Relaxed structures: MgScAu2

Films of MgScAu2 were cut with (10-10) or (11-20) faces. Each has the bulk's composition, and bare surfaces. Indices refer to the conventional cell of the ordered crystal (P63/mmc). The in-plane lattice was held at the bulk's, and all atoms relaxed.

MgScAu2 (P63/mmc), relaxed in PBEsol:
{"group": "P6_3/mmc", "cell": {"a": 4.532, "c": 8.5}, "sites": [["Au", "4f", "1/3", "2/3", 0.5862], ["Mg", "2a", 0, 0, 0], ["Sc", "2c", "1/3", "2/3", 0.25]]}

The (10-10) surface of MgScAu2 (P63/mmc), 11.8 Å film, relaxed in r2SCAN:
24
Lattice="4.5461 0 0 0 8.5933 0 0 0 23.4651" pbc="T T F"
Au 0 5.088 6.574
Au 0 7.802 6.574
Sc 0 2.148 6.846
Mg 2.273 4.299 7.696
Mg 2.273 8.591 7.696
Sc 0 6.445 9.102
Au 0 0.731 9.188
Au 0 3.565 9.188
Sc 2.273 2.148 10.39
Au 2.273 5.035 10.398
Au 2.273 7.855 10.398
Mg 0 0 11.733
Mg 0 4.297 11.733
Au 2.273 0.738 13.067
Au 2.273 3.558 13.067
Sc 2.273 6.445 13.076
Au 0 5.028 14.277
Au 0 7.862 14.277
Sc 0 2.148 14.363
Mg 2.273 0.002 15.769
Mg 2.273 4.295 15.769
Sc 0 6.445 16.619
Au 0 0.792 16.891
Au 0 3.505 16.891

The (10-10) surface of MgScAu2 (P63/mmc), 11.8 Å film, relaxed in PBEsol:
24
Lattice="4.5316 0 0 0 8.4998 0 0 0 23.4651" pbc="T T F"
Au 0 5.03 6.596
Au 0 7.72 6.596
Sc 0 2.125 6.848
Mg 2.266 4.261 7.714
Mg 2.266 8.489 7.714
Sc 0 6.375 9.112
Au 0 0.725 9.187
Au 0 3.525 9.187
Sc 2.266 2.125 10.403
Au 2.266 4.978 10.404
Au 2.266 7.771 10.404
Mg 0 0 11.733
Mg 0 4.25 11.733
Au 2.266 0.728 13.061
Au 2.266 3.521 13.061
Sc 2.266 6.375 13.062
Au 0 4.974 14.278
Au 0 7.775 14.278
Sc 0 2.125 14.354
Mg 2.266 0.011 15.751
Mg 2.266 4.239 15.751
Sc 0 6.375 16.617
Au 0 0.78 16.869
Au 0 3.47 16.869

The (11-20) surface of MgScAu2 (P63/mmc), 11.3 Å film, relaxed in r2SCAN:
40
Lattice="8.5933 0 0 0 7.8741 0 0 0 22.0631" pbc="T T F"
Mg 0 3.937 6.394
Mg 4.297 3.937 6.394
Au 0.738 1.287 6.584
Au 3.559 1.287 6.584
Au 5.035 6.587 6.584
Au 7.855 6.587 6.584
Sc 6.445 1.227 6.715
Sc 2.148 6.647 6.715
Sc 2.148 2.618 8.691
Sc 6.445 5.256 8.691
Mg 0 0 8.826
Mg 4.297 0 8.826
Au 5.042 2.656 8.769
Au 7.848 2.656 8.769
Au 0.745 5.219 8.769
Au 3.552 5.219 8.769
Au 0.748 1.332 11.032
Au 3.548 1.332 11.032
Sc 6.445 1.293 11.032
Mg 0 3.937 11.032
Mg 4.297 3.937 11.032
Au 5.045 6.542 11.032
Au 7.845 6.542 11.032
Sc 2.148 6.581 11.032
Mg 0 0 13.237
Mg 4.297 0 13.237
Au 5.042 2.656 13.294
Au 7.848 2.656 13.294
Au 0.745 5.219 13.294
Au 3.552 5.219 13.294
Sc 2.148 2.618 13.372
Sc 6.445 5.256 13.372
Sc 6.445 1.227 15.349
Sc 2.148 6.647 15.349
Au 0.738 1.287 15.479
Au 3.559 1.287 15.479
Au 5.035 6.587 15.479
Au 7.855 6.587 15.479
Mg 0 3.937 15.669
Mg 4.297 3.937 15.669

The (11-20) surface of MgScAu2 (P63/mmc), 11.3 Å film, relaxed in PBEsol:
40
Lattice="8.4998 0 0 0 7.8489 0 0 0 22.0631" pbc="T T F"
Mg 0 3.924 6.391
Mg 4.25 3.924 6.391
Au 0.729 1.276 6.597
Au 3.521 1.276 6.597
Au 4.979 6.573 6.597
Au 7.771 6.573 6.597
Sc 6.375 1.219 6.724
Sc 2.125 6.63 6.724
Sc 2.125 2.618 8.699
Sc 6.375 5.23 8.699
Mg 0 0 8.836
Mg 4.25 0 8.836
Au 4.984 2.647 8.768
Au 7.766 2.647 8.768
Au 0.734 5.202 8.768
Au 3.516 5.202 8.768
Au 0.739 1.33 11.032
Au 3.511 1.33 11.032
Sc 6.375 1.303 11.032
Mg 0 3.924 11.032
Mg 4.25 3.924 11.032
Sc 2.125 6.546 11.032
Au 4.989 6.519 11.032
Au 7.761 6.519 11.032
Mg 0 0 13.227
Mg 4.25 0 13.227
Au 4.984 2.647 13.295
Au 7.766 2.647 13.295
Au 0.734 5.202 13.295
Au 3.516 5.202 13.295
Sc 2.125 2.618 13.364
Sc 6.375 5.23 13.364
Sc 6.375 1.219 15.34
Sc 2.125 6.63 15.34
Au 0.729 1.276 15.466
Au 3.521 1.276 15.466
Au 4.979 6.573 15.466
Au 7.771 6.573 15.466
Mg 0 3.924 15.672
Mg 4.25 3.924 15.672
